Relaxed structures: PdGe

Films of PdGe with (010) faces were cut to different thicknesses. Each has the bulk's composition, and bare surfaces. The in-plane lattice was held at the bulk's, and all atoms relaxed.

The (010) surface of PdGe (Pnma), 3.5 Å film, relaxed in r2SCAN (VASP):
8
Lattice="6.2828 0 0 0 5.7965 0 0 0 14.761" pbc="T T F"
Ge 0 1.449 6.052
Ge 3.141 4.347 6.052
Pd 1.571 0 7.381
Pd 4.712 0 7.381
Pd 1.571 2.898 7.381
Pd 4.712 2.898 7.381
Ge 3.141 1.449 8.709
Ge 0 4.347 8.709

The (010) surface of PdGe (Pnma), 5.3 Å film, relaxed in r2SCAN (VASP):
12
Lattice="6.2828 0 0 0 5.7965 0 0 0 16.5221" pbc="T T F"
Ge 5.931 1.842 6.589
Ge 3.493 4.74 6.589
Pd 1.928 2.837 6.675
Pd 1.213 5.735 6.675
Pd 5.065 0.041 8.261
Ge 2.712 1.092 8.261
Pd 4.36 2.94 8.261
Ge 0.429 3.99 8.261
Pd 1.928 2.837 9.847
Pd 1.213 5.735 9.847
Ge 5.931 1.842 9.933
Ge 3.493 4.74 9.933

The (010) surface of PdGe (Pnma), 7.0 Å film, relaxed in r2SCAN (VASP):
16
Lattice="6.2828 0 0 0 5.7965 0 0 0 18.2831" pbc="T T F"
Ge 5.897 1.867 6.556
Ge 3.527 4.765 6.556
Pd 1.922 2.871 6.688
Pd 1.22 5.77 6.688
Ge 2.701 1.109 8.248
Ge 0.44 4.007 8.248
Pd 5.061 0.052 8.251
Pd 4.363 2.951 8.251
Ge 5.843 1.79 10.035
Pd 1.92 2.846 10.032
Ge 3.581 4.688 10.035
Pd 1.222 5.744 10.032
Pd 5.063 0.027 11.595
Pd 4.361 2.925 11.595
Ge 2.756 1.031 11.727
Ge 0.386 3.93 11.727

The (010) surface of PdGe (Pnma), 7.0 Å film, relaxed in PBEsol (GPAW):
16
Lattice="6.2242 0 0 0 5.7678 0 0 0 18.2831" pbc="T T F"
Ge 5.83 1.854 6.56
Ge 3.507 4.738 6.56
Pd 1.907 2.848 6.688
Pd 1.205 5.732 6.688
Pd 5.023 0.055 8.259
Ge 2.666 1.099 8.259
Pd 4.313 2.939 8.259
Ge 0.446 3.982 8.259
Ge 5.778 1.785 10.024
Pd 1.911 2.829 10.024
Ge 3.558 4.669 10.024
Pd 1.201 5.713 10.024
Pd 5.019 0.036 11.595
Pd 4.317 2.919 11.595
Ge 2.718 1.03 11.723
Ge 0.394 3.914 11.723
